Computed properties of PdAu2In3 (R3m)

The starting structure is that of AuIn2 (Fm-3m), with 1/4 of the In replaced by Pd in one ordered arrangement.

How was it computed?
Structure relaxed by PBE in the program VASP. Relaxed separately: the machine-learned potential PET-MAD-S 1.6.

Computing times, on virtual CPUs of a shared server
Method | k-points | One run
PBE (VASP) | 10×10×10 | 3.5 min on 1 CPU
PET-MAD-S 1.6 | n/a | under 1 s on 1 CPU
One run is the wall time to compute the 6-atom cell from scratch, at fixed geometry with those k-points, plus any analysis of its bands, orbitals and charges, which differs between methods.

A machine-learned potential finds that this structure, once disturbed, distorts and gains at least 11 meV per atom. The density of states is a broadened average over interpolated bands, and can be 20% or more from the value at the Fermi level itself. The k-mesh alone can make changes of about 3% in the density of states, so its trend here is hardly resolved.

Where are the atoms?
Trigonal, R3m (No. 160, hexagonal axes), with a = 4.606 Å, c = 22.589 Å
Pd 3a (0, 0, 0.1237)
In 3a (0, 0, 0.3835), 3a (0, 0, 0.6270), 3a (0, 0, 0.8631)
Au 3a (0, 0, 0.9986), 3a (0, 0, 0.5040)

What does the calculation predict?
Formation energy (eV/atom): PBE gives −0.213, PET-MAD-S 1.6 gives −0.248
Volume per atom (Å³): PBE gives 23.05, PET-MAD-S 1.6 gives 22.18
Bulk modulus (GPa): PET-MAD-S 1.6 gives 81
Density of states at E_F (states/eV per atom): PBE gives 0.41

It has no band gap in PBE.

What is known of its stability?
At 0 K, PET-MAD-S 1.6 finds a vibration that is very soft or unstable.